Relaxed structures: GaAl2N3

One point defect at a time was put into GaAl2N3: N vacancy (site 2 of 3); N vacancy (site 3 of 3); Al vacancy (site 1 of 2). The perfect cell has 48 atoms. Its lattice was held, and the atoms relaxed.

A neutral N vacancy (site 2 of 3) in GaAl2N3 (Cmc21), 48-atom cell, spin-polarized, relaxed in PBEsol:
47
Lattice="6.2738 0 -5.061 6.2738 0 5.061 -4.7053 -8.1381 0" pbc="T T T"
N 6.291 -0.93 -4.463
N 3.157 -6.289 -4.437
N 4.706 -3.613 -4.426
Al 0.008 -6.289 -2.559
Al 3.15 -6.328 -2.545
Al 1.578 -3.631 -2.511
Al 4.701 -3.634 -2.514
Ga 3.138 -0.88 -2.529
Ga 6.263 -0.905 -2.507
N 4.705 -7.255 -1.997
N 1.564 -7.186 -1.965
N -1.567 -7.149 -2.031
N 0.004 -4.507 -1.913
N 3.142 -4.529 -1.912
N 6.266 -4.527 -1.915
N 7.805 -1.87 -1.861
N 1.594 -1.844 -1.854
N 4.682 -1.847 -1.86
Ga -1.558 -7.297 -0.061
Ga 1.556 -7.212 -0.013
Ga 4.706 -7.24 -0.031
Ga 7.857 -7.21 -0.014
Al -0.011 -4.502 -0.001
Al 3.137 -4.504 -0.004
Al 6.277 -4.496 -0.005
Al 9.418 -4.504 0.008
Al 1.584 -1.814 0.045
Al 4.686 -1.804 0.037
Al 7.835 -1.83 0.019
Al 10.984 -1.826 0.016
N -0.01 -6.281 0.626
N 3.137 -6.283 0.61
N 6.275 -6.28 0.607
N 1.57 -3.62 0.621
N 4.7 -3.61 0.619
N 7.844 -3.621 0.637
N 6.257 -0.931 0.601
N 9.409 -0.948 0.581
Ga 3.129 -1.008 2.436
Al -0.013 -6.326 2.517
Al 3.132 -6.289 2.506
Al 1.56 -3.636 2.54
Al 4.705 -3.629 2.538
Ga 6.283 -0.905 2.557
N 1.574 -7.185 3.097
N 3.133 -4.505 3.153
N 4.732 -1.862 3.194

A neutral N vacancy (site 3 of 3) in GaAl2N3 (Cmc21), 48-atom cell, spin-polarized, relaxed in PBEsol:
47
Lattice="6.2738 0 -5.061 6.2738 0 5.061 -4.7053 -8.1381 0" pbc="T T T"
N 6.284 -0.931 -4.487
N 3.137 -6.257 -4.441
N 4.757 -3.59 -4.382
Al -0.01 -6.312 -2.536
Al 3.134 -6.304 -2.533
Al 1.589 -3.631 -2.529
Al 4.704 -3.616 -2.488
Ga 3.128 -0.881 -2.542
Ga 6.286 -0.941 -2.536
N 1.566 -7.21 -1.972
N 4.699 -7.206 -1.977
N -1.619 -7.138 -1.975
N 0.028 -4.522 -1.916
N 3.142 -4.516 -1.902
N 6.238 -4.523 -1.871
N 7.864 -1.928 -1.915
N 1.576 -1.849 -1.909
N 4.694 -1.832 -1.874
Ga -1.576 -7.208 -0.021
Ga 1.563 -7.236 -0.02
Ga 4.709 -7.231 -0.023
Ga 7.842 -7.216 -0.004
Al 0.003 -4.504 -0.005
Al 3.127 -4.509 0.016
Al 6.272 -4.51 0.031
Al 9.488 -4.465 0.021
Al 1.568 -1.817 -0.014
Al 4.699 -1.832 0.02
Al 7.857 -1.848 -0.018
Al 10.991 -1.819 0.009
N 0.002 -6.282 0.629
N 3.139 -6.299 0.601
N 6.269 -6.291 0.637
N 1.559 -3.605 0.58
N 7.867 -3.636 0.607
N 6.285 -0.958 0.561
N 3.134 -0.931 0.564
N 9.415 -0.945 0.567
N 4.688 -3.631 0.676
Al -0.001 -6.305 2.528
Al 3.051 -6.242 2.493
Al 1.549 -3.733 2.487
Ga 3.133 -0.927 2.515
Ga 6.281 -0.919 2.514
Al 4.706 -3.648 2.61
N 1.55 -7.212 3.11
N 4.708 -1.852 3.173

A neutral Al vacancy (site 1 of 2) in GaAl2N3 (Cmc21), 48-atom cell, spin-polarized, relaxed in PBEsol:
47
Lattice="6.2738 0 -5.061 6.2738 0 5.061 -4.7053 -8.1381 0" pbc="T T T"
N 6.274 -0.941 -4.487
N 3.137 -6.279 -4.424
N 4.705 -3.635 -4.44
Al -0.002 -6.299 -2.542
Al 3.141 -6.314 -2.531
Al 4.705 -3.668 -2.513
Al 1.565 -3.638 -2.532
Ga 3.111 -0.898 -2.517
Ga 6.297 -0.902 -2.516
N 4.703 -1.852 -2.101
N -1.571 -7.18 -1.967
N 1.566 -7.185 -1.966
N 4.709 -7.193 -1.949
N 0.004 -4.516 -1.898
N 3.129 -4.522 -1.917
N 6.283 -4.522 -1.916
N 1.558 -1.864 -1.897
N 7.853 -1.862 -1.897
Ga -1.555 -7.208 -0.023
Ga 1.549 -7.211 -0.023
Ga 4.703 -7.216 -0.001
Ga 7.851 -7.228 -0.006
Al -0.001 -4.506 0.007
Al 3.12 -4.489 -0.016
Al 6.291 -4.497 -0.014
Al 9.411 -4.506 0.005
Al 1.555 -1.856 -0.016
Al 7.857 -1.854 -0.015
Al 10.978 -1.836 0.029
N -0.001 -6.277 0.64
N 3.132 -6.275 0.631
N 6.283 -6.285 0.629
N 1.561 -3.627 0.621
N 7.849 -3.628 0.621
N 9.411 -0.936 0.573
N 2.973 -0.844 0.629
N 6.436 -0.846 0.628
N 4.706 -3.805 0.677
Al 0.004 -6.314 2.535
Al 3.131 -6.3 2.526
Al 1.572 -3.636 2.529
Al 4.705 -3.631 2.545
Ga 3.158 -0.919 2.526
Ga 6.254 -0.92 2.524
N 1.57 -7.195 3.109
N 3.131 -4.514 3.163
N 4.706 -1.856 3.183
